Relaxed structures: CsRbMg2P2

In CsRbMg2P2, every P atom was replaced by As or Sb. Each began in the structure of CsRbMg2P2, and the atoms and the lattice relaxed within its symmetry.

CsRbMg2P2 (P4mm), relaxed in vdW-DF3-opt1 (Quantum ESPRESSO):
{"group": "P4mm", "cell": {"a": 4.47, "c": 8.1}, "sites": [["Cs", "1a", 0, 0, 0.0074], ["Mg", "2c", 0, 0.5, 0.6399], ["P", "1a", 0, 0, 0.4671], ["P", "1b", 0.5, 0.5, 0.8115], ["Rb", "1b", 0.5, 0.5, 0.2898]]}

CsRbMg2P2 (P4mm), relaxed in LDA (SIESTA):
{"group": "P4mm", "cell": {"a": 4.44, "c": 7.993}, "sites": [["Cs", "1a", 0, 0, 0.0064], ["Mg", "2c", 0, 0.5, 0.64], ["P", "1a", 0, 0, 0.4635], ["P", "1b", 0.5, 0.5, 0.8158], ["Rb", "1b", 0.5, 0.5, 0.2899]]}

CsRbMg2As2 (P4mm), relaxed in PBEsol (VASP):
{"group": "P4mm", "cell": {"a": 4.596, "c": 8.323}, "sites": [["As", "1a", 0, 0, 0.463], ["As", "1b", 0.5, 0.5, 0.8154], ["Cs", "1a", 0, 0, 0.0018], ["Mg", "2c", 0, 0.5, 0.6399], ["Rb", "1b", 0.5, 0.5, 0.2956]]}

CsRbMg2As2 (P4mm), relaxed in vdW-DF3-opt1 (Quantum ESPRESSO):
{"group": "P4mm", "cell": {"a": 4.587, "c": 8.258}, "sites": [["As", "1a", 0, 0, 0.4615], ["As", "1b", 0.5, 0.5, 0.8176], ["Cs", "1a", 0, 0, 0.0061], ["Mg", "2c", 0, 0.5, 0.6401], ["Rb", "1b", 0.5, 0.5, 0.2903]]}

CsRbMg2As2 (P4mm), relaxed in LDA (SIESTA):
{"group": "P4mm", "cell": {"a": 4.549, "c": 8.159}, "sites": [["As", "1a", 0, 0, 0.4585], ["As", "1b", 0.5, 0.5, 0.8209], ["Cs", "1a", 0, 0, 0.0045], ["Mg", "2c", 0, 0.5, 0.6401], ["Rb", "1b", 0.5, 0.5, 0.2916]]}

CsRbMg2Sb2 (P4mm), relaxed in vdW-DF3-opt1 (Quantum ESPRESSO):
{"group": "P4mm", "cell": {"a": 4.866, "c": 8.639}, "sites": [["Cs", "1a", 0, 0, 0.0018], ["Mg", "2c", 0, 0.5, 0.6405], ["Rb", "1b", 0.5, 0.5, 0.293], ["Sb", "1a", 0, 0, 0.4528], ["Sb", "1b", 0.5, 0.5, 0.8271]]}

CsRbMg2Sb2 (P4mm), relaxed in LDA (SIESTA):
{"group": "P4mm", "cell": {"a": 4.815, "c": 8.555}, "sites": [["Cs", "1a", 0, 0, 0.0001], ["Mg", "2c", 0, 0.5, 0.6405], ["Rb", "1b", 0.5, 0.5, 0.2944], ["Sb", "1a", 0, 0, 0.4497], ["Sb", "1b", 0.5, 0.5, 0.8303]]}

CsRbMg2As2 (P4mm), held on the lattice of CsRbMg2P2, relaxed in r2SCAN (VASP):
{"group": "P4mm", "cell": {"a": 4.501, "c": 8.312}, "sites": [["As", "1a", 0, 0, 0.4624], ["As", "1b", 0.5, 0.5, 0.8156], ["Cs", "1a", 0, 0, 0.011], ["Mg", "2c", 0, 0.5, 0.6397], ["Rb", "1b", 0.5, 0.5, 0.2873]]}

CsRbMg2As2 (P4mm), held on the lattice of CsRbMg2P2, relaxed in PBEsol (VASP):
{"group": "P4mm", "cell": {"a": 4.478, "c": 8.168}, "sites": [["As", "1a", 0, 0, 0.4576], ["As", "1b", 0.5, 0.5, 0.8221], ["Cs", "1a", 0, 0, 0.0089], ["Mg", "2c", 0, 0.5, 0.6402], ["Rb", "1b", 0.5, 0.5, 0.2866]]}

CsRbMg2As2 (P4mm), held on the lattice of CsRbMg2P2, relaxed in vdW-DF3-opt1 (Quantum ESPRESSO):
{"group": "P4mm", "cell": {"a": 4.47, "c": 8.1}, "sites": [["As", "1a", 0, 0, 0.4568], ["As", "1b", 0.5, 0.5, 0.8236], ["Cs", "1a", 0, 0, 0.0119], ["Mg", "2c", 0, 0.5, 0.6403], ["Rb", "1b", 0.5, 0.5, 0.2827]]}

CsRbMg2As2 (P4mm), held on the lattice of CsRbMg2P2, relaxed in LDA (SIESTA):
{"group": "P4mm", "cell": {"a": 4.44, "c": 7.992}, "sites": [["As", "1a", 0, 0, 0.4539], ["As", "1b", 0.5, 0.5, 0.8269], ["Cs", "1a", 0, 0, 0.0104], ["Mg", "2c", 0, 0.5, 0.6405], ["Rb", "1b", 0.5, 0.5, 0.2834]]}
